Magnetic moments of Pb2MnTeO6 (I4/mmm)

The starting structure is Materials Project mp-1221598.

Method
VASP relaxed the atoms and the lattice in PBE+U, with PBE PAW potentials (O, Mn_pv, Te, Pb_d), a 520 eV cutoff, Gaussian smearing of 0.05 eV, U = 3.9 eV on Mn d and 4×4×3 k-points along the computed cell's own vectors. r2SCAN was run once at that geometry, with no U, from the same starting spins. The spins are collinear and spin–orbit coupling is left out, so no moment has an orbital part. An atom's moment is the part within a sphere round it, so the atoms' moments needn't add up to the cell's. In a test, such moments on V to Ni lay typically 0.2 to 0.4 μB from measured ordered moments. In a test, a search of spin orders like the one below ended with antiparallel spins for three in four known antiferromagnets, and with parallel ones for seven in eight ferromagnets.

Computing times, on virtual CPUs of a shared server
Method | k-points | Work | Runs | Total CPU time
PBE+U (VASP) | 4×4×3 | 1 cell of 20 atoms, relaxed | 8 | 73 min
r2SCAN (VASP) | 4×4×3 | 1 cell of 20 atoms, fixed geometry | 1 | 19 min
A total includes any relaxation, mostly from another method's geometry, and further runs for band edges, spin states, other properties or references, whose cells and meshes can differ.

A machine-learned potential finds that the relaxed structure, once disturbed, distorts and gains about 24 meV per atom or more. The relaxed crystal lies within 0.1 Å of the higher symmetry Fm-3m. In a test of crystals so near a higher symmetry, about one in twenty had stopped over 1 meV per atom short of its minimum. The PBE+U formation energy is against the pure elements, each relaxed by the same method but with no U on Mn. It includes the fitted corrections of Wang et al. (2021) that the Materials Project uses: −0.687 eV for each O and −1.668 eV for each Mn. In a test on known compounds, such values lay typically 0.05 eV per atom from measured enthalpies, and over 0.18 in one case of ten. It doesn't show whether the crystal is stable against other compounds.

Structure
The crystal is tetragonal (I4/mmm). Its 20-atom cell in POSCAR format:
Pb2MnTeO6
1.0
0 4.0986 4.0986
0 -4.0986 4.0986
8.1759 0 0
O Mn Te Pb
12 2 2 4
Direct
0.7383 0.7383 0.5
0.2617 0.2617 0.5
0.7383 0.2617 0.5
0.2617 0.7383 0.5
0 0 0.2388
0 0 0.7612
0.2383 0.2383 0
0.7617 0.7617 0
0.2383 0.7617 0
0.7617 0.2383 0
0.5 0.5 0.7388
0.5 0.5 0.2612
0 0 0.5
0.5 0.5 0
0 0 0
0.5 0.5 0.5
0.5 0 0.25
0.5 0 0.75
0 0.5 0.75
0 0.5 0.25

Spin moments in μB, in the same order of atoms:
PBE+U: 0.01 0.01 0.01 0.01 −0.01 −0.01 −0.01 −0.01 −0.01 −0.01 0.01 0.01 4.56 −4.56 −0.02 0.02 0.00 0.00 0.00 0.00
r2SCAN: 0.02 0.02 0.02 0.02 −0.01 −0.01 −0.02 −0.02 −0.02 −0.02 0.01 0.01 4.45 −4.45 −0.03 0.03 0.00 0.00 0.00 0.00

Results
Property | Method and value
Net spin moment of the 20-atom cell | PBE+U gives 0.00 μB, r2SCAN gives 0.00 μB
Formation energy | PBE+U gives −1.647 eV/atom
Volume | PBE+U gives 13.73 Å³ per atom

In PBE+U the state given has antiparallel spins that cancel, and a gap at the computed k-points. Its spins started with sizes of 5 μB on Mn. The cell was doubled to hold this order. The crystal was first relaxed from a start with parallel spins, and two other patterns of signs were then tried at that geometry. The lower lay 36 meV per atom of Mn below the first state, so it was relaxed in its turn and is the one given. The first had parallel spins, with a net moment of 10.00 μB for this cell. An order that wasn't tried may lie lower. The relaxation kept the symmetry of the atoms and their starting spins. Any distortions of under 0.02 Å were then averaged out. The crystal started in the space group Fm-3m and ended in I4/mmm. That change may belong to this one state at 0 K, and need not be seen in a sample.